Relaxed structures: Li5TaO5

A uniaxial stress strained Li5TaO5 along [100]. Positive strain is tensile. The atoms and the rest of the lattice relaxed, so that the only stress is the imposed one.

Li5TaO5 (C2/m), relaxed in PBEsol (GPAW):
{"group": "C2/m", "cell": {"a": 9.768, "b": 4.014, "c": 5.833, "beta": 108.56}, "sites": [["Li", "2c", 0, 0, 0.5], ["Li", "4i", 0.1906, 0.5, 0.8608], ["Li", "4i", 0.2114, 0.5, 0.344], ["O", "2b", 0, 0.5, 0], ["O", "4i", 0.1454, 0, 0.8273], ["O", "4i", 0.1558, 0, 0.3167], ["Ta", "2a", 0, 0, 0]]}

Li5TaO5 (C2/m), relaxed in rSCAN (VASP):
{"group": "C2/m", "cell": {"a": 9.702, "b": 3.991, "c": 5.793, "beta": 108.59}, "sites": [["Li", "2c", 0, 0, 0.5], ["Li", "4i", 0.1917, 0.5, 0.8603], ["Li", "4i", 0.2141, 0.5, 0.3467], ["O", "2b", 0, 0.5, 0], ["O", "4i", 0.1462, 0, 0.8265], ["O", "4i", 0.1569, 0, 0.3181], ["Ta", "2a", 0, 0, 0]]}

Li5TaO5 (C2/m), relaxed in optB88-vdW (SIESTA):
{"group": "C2/m", "cell": {"a": 9.818, "b": 4.033, "c": 5.862, "beta": 108.72}, "sites": [["Li", "2c", 0, 0, 0.5], ["Li", "4i", 0.1898, 0.5, 0.8588], ["Li", "4i", 0.2117, 0.5, 0.345], ["O", "2b", 0, 0.5, 0], ["O", "4i", 0.1453, 0, 0.8269], ["O", "4i", 0.1564, 0, 0.3171], ["Ta", "2a", 0, 0, 0]]}

Li5TaO5 (C2/m), -1.6% uniaxial strain along [100], relaxed in PBE (VASP):
{"group": "C2/m", "cell": {"a": 9.663, "b": 4.04, "c": 5.845, "beta": 108.39}, "sites": [["Li", "2c", 0, 0, 0.5], ["Li", "4i", 0.1906, 0.5, 0.8618], ["Li", "4i", 0.213, 0.5, 0.3464], ["O", "2b", 0, 0.5, 0], ["O", "4i", 0.1468, 0, 0.8258], ["O", "4i", 0.1575, 0, 0.3177], ["Ta", "2a", 0, 0, 0]]}

Li5TaO5 (C2/m), -1.6% uniaxial strain along [100], relaxed in rSCAN (VASP):
{"group": "C2/m", "cell": {"a": 9.547, "b": 4.007, "c": 5.793, "beta": 108.36}, "sites": [["Li", "2c", 0, 0, 0.5], ["Li", "4i", 0.1898, 0.5, 0.8602], ["Li", "4i", 0.2121, 0.5, 0.3466], ["O", "2b", 0, 0.5, 0], ["O", "4i", 0.1478, 0, 0.8265], ["O", "4i", 0.1576, 0, 0.3185], ["Ta", "2a", 0, 0, 0]]}

Li5TaO5 (C2/m), -1.6% uniaxial strain along [100], relaxed in optB88-vdW (SIESTA):
{"group": "C2/m", "cell": {"a": 9.661, "b": 4.048, "c": 5.861, "beta": 108.46}, "sites": [["Li", "2c", 0, 0, 0.5], ["Li", "4i", 0.1883, 0.5, 0.8587], ["Li", "4i", 0.2099, 0.5, 0.345], ["O", "2b", 0, 0.5, 0], ["O", "4i", 0.1469, 0, 0.8268], ["O", "4i", 0.1573, 0, 0.3173], ["Ta", "2a", 0, 0, 0]]}

Li5TaO5 (C2/m), -0.8% uniaxial strain along [100], relaxed in PBE (VASP):
{"group": "C2/m", "cell": {"a": 9.741, "b": 4.032, "c": 5.846, "beta": 108.52}, "sites": [["Li", "2c", 0, 0, 0.5], ["Li", "4i", 0.1916, 0.5, 0.8618], ["Li", "4i", 0.214, 0.5, 0.3465], ["O", "2b", 0, 0.5, 0], ["O", "4i", 0.146, 0, 0.8257], ["O", "4i", 0.1571, 0, 0.3175], ["Ta", "2a", 0, 0, 0]]}

Li5TaO5 (C2/m), -0.8% uniaxial strain along [100], relaxed in rSCAN (VASP):
{"group": "C2/m", "cell": {"a": 9.625, "b": 3.999, "c": 5.793, "beta": 108.47}, "sites": [["Li", "2c", 0, 0, 0.5], ["Li", "4i", 0.1908, 0.5, 0.8603], ["Li", "4i", 0.2131, 0.5, 0.3467], ["O", "2b", 0, 0.5, 0], ["O", "4i", 0.147, 0, 0.8265], ["O", "4i", 0.1572, 0, 0.3183], ["Ta", "2a", 0, 0, 0]]}

Li5TaO5 (C2/m), -0.8% uniaxial strain along [100], relaxed in optB88-vdW (SIESTA):
{"group": "C2/m", "cell": {"a": 9.74, "b": 4.04, "c": 5.861, "beta": 108.58}, "sites": [["Li", "2c", 0, 0, 0.5], ["Li", "4i", 0.189, 0.5, 0.8587], ["Li", "4i", 0.2108, 0.5, 0.345], ["O", "2b", 0, 0.5, 0], ["O", "4i", 0.1461, 0, 0.8268], ["O", "4i", 0.1568, 0, 0.3173], ["Ta", "2a", 0, 0, 0]]}

Li5TaO5 (C2/m), +0.8% uniaxial strain along [100], relaxed in PBE (VASP):
{"group": "C2/m", "cell": {"a": 9.898, "b": 4.016, "c": 5.848, "beta": 108.82}, "sites": [["Li", "2c", 0, 0, 0.5], ["Li", "4i", 0.1934, 0.5, 0.8617], ["Li", "4i", 0.2159, 0.5, 0.3466], ["O", "2b", 0, 0.5, 0], ["O", "4i", 0.1444, 0, 0.8257], ["O", "4i", 0.1566, 0, 0.3171], ["Ta", "2a", 0, 0, 0]]}

Li5TaO5 (C2/m), +0.8% uniaxial strain along [100], relaxed in rSCAN (VASP):
{"group": "C2/m", "cell": {"a": 9.78, "b": 3.984, "c": 5.794, "beta": 108.74}, "sites": [["Li", "2c", 0, 0, 0.5], ["Li", "4i", 0.1926, 0.5, 0.8602], ["Li", "4i", 0.2151, 0.5, 0.3468], ["O", "2b", 0, 0.5, 0], ["O", "4i", 0.1454, 0, 0.8264], ["O", "4i", 0.1566, 0, 0.3179], ["Ta", "2a", 0, 0, 0]]}

Li5TaO5 (C2/m), +0.8% uniaxial strain along [100], relaxed in optB88-vdW (SIESTA):
{"group": "C2/m", "cell": {"a": 9.897, "b": 4.025, "c": 5.863, "beta": 108.85}, "sites": [["Li", "2c", 0, 0, 0.5], ["Li", "4i", 0.1906, 0.5, 0.8588], ["Li", "4i", 0.2126, 0.5, 0.345], ["O", "2b", 0, 0.5, 0], ["O", "4i", 0.1445, 0, 0.8269], ["O", "4i", 0.1561, 0, 0.3169], ["Ta", "2a", 0, 0, 0]]}

Li5TaO5 (C2/m), +1.6% uniaxial strain along [100], relaxed in PBE (VASP):
{"group": "C2/m", "cell": {"a": 9.977, "b": 4.009, "c": 5.85, "beta": 108.99}, "sites": [["Li", "2c", 0, 0, 0.5], ["Li", "4i", 0.1943, 0.5, 0.8615], ["Li", "4i", 0.2168, 0.5, 0.3467], ["O", "2b", 0, 0.5, 0], ["O", "4i", 0.1435, 0, 0.8256], ["O", "4i", 0.1564, 0, 0.317], ["Ta", "2a", 0, 0, 0]]}

Li5TaO5 (C2/m), +1.6% uniaxial strain along [100], relaxed in PBEsol (GPAW):
{"group": "C2/m", "cell": {"a": 9.924, "b": 4.0, "c": 5.833, "beta": 108.83}, "sites": [["Li", "2c", 0, 0, 0.5], ["Li", "4i", 0.1923, 0.5, 0.8608], ["Li", "4i", 0.2132, 0.5, 0.344], ["O", "2b", 0, 0.5, 0], ["O", "4i", 0.1438, 0, 0.8274], ["O", "4i", 0.1551, 0, 0.3165], ["Ta", "2a", 0, 0, 0]]}

Li5TaO5 (C2/m), +1.6% uniaxial strain along [100], relaxed in rSCAN (VASP):
{"group": "C2/m", "cell": {"a": 9.858, "b": 3.977, "c": 5.795, "beta": 108.89}, "sites": [["Li", "2c", 0, 0, 0.5], ["Li", "4i", 0.1935, 0.5, 0.8602], ["Li", "4i", 0.216, 0.5, 0.3468], ["O", "2b", 0, 0.5, 0], ["O", "4i", 0.1446, 0, 0.8264], ["O", "4i", 0.1563, 0, 0.3178], ["Ta", "2a", 0, 0, 0]]}

Li5TaO5 (C2/m), +1.6% uniaxial strain along [100], relaxed in optB88-vdW (SIESTA):
{"group": "C2/m", "cell": {"a": 9.975, "b": 4.017, "c": 5.865, "beta": 109.0}, "sites": [["Li", "2c", 0, 0, 0.5], ["Li", "4i", 0.1913, 0.5, 0.8589], ["Li", "4i", 0.2135, 0.5, 0.3452], ["O", "2b", 0, 0.5, 0], ["O", "4i", 0.1437, 0, 0.8268], ["O", "4i", 0.1558, 0, 0.3167], ["Ta", "2a", 0, 0, 0]]}

Li5TaO5 (C2/m), +1.6% uniaxial strain along [100], other dimensions held, relaxed in PBE (VASP):
{"group": "C2/m", "cell": {"a": 9.977, "b": 4.024, "c": 5.856, "beta": 108.94}, "sites": [["Li", "2c", 0, 0, 0.5], ["Li", "4i", 0.1941, 0.5, 0.8621], ["Li", "4i", 0.2168, 0.5, 0.3466], ["O", "2b", 0, 0.5, 0], ["O", "4i", 0.1435, 0, 0.8258], ["O", "4i", 0.1563, 0, 0.3165], ["Ta", "2a", 0, 0, 0]]}

Li5TaO5 (C2/m), +1.6% uniaxial strain along [100], other dimensions held, relaxed in rSCAN (VASP):
{"group": "C2/m", "cell": {"a": 9.858, "b": 3.991, "c": 5.803, "beta": 108.87}, "sites": [["Li", "2c", 0, 0, 0.5], ["Li", "4i", 0.1933, 0.5, 0.8606], ["Li", "4i", 0.2159, 0.5, 0.3466], ["O", "2b", 0, 0.5, 0], ["O", "4i", 0.1446, 0, 0.8266], ["O", "4i", 0.1563, 0, 0.3174], ["Ta", "2a", 0, 0, 0]]}

Li5TaO5 (C2/m), +1.6% uniaxial strain along [100], other dimensions held, relaxed in optB88-vdW (SIESTA):
{"group": "C2/m", "cell": {"a": 9.975, "b": 4.033, "c": 5.871, "beta": 108.99}, "sites": [["Li", "2c", 0, 0, 0.5], ["Li", "4i", 0.191, 0.5, 0.8592], ["Li", "4i", 0.2135, 0.5, 0.3449], ["O", "2b", 0, 0.5, 0], ["O", "4i", 0.1437, 0, 0.827], ["O", "4i", 0.1559, 0, 0.3164], ["Ta", "2a", 0, 0, 0]]}
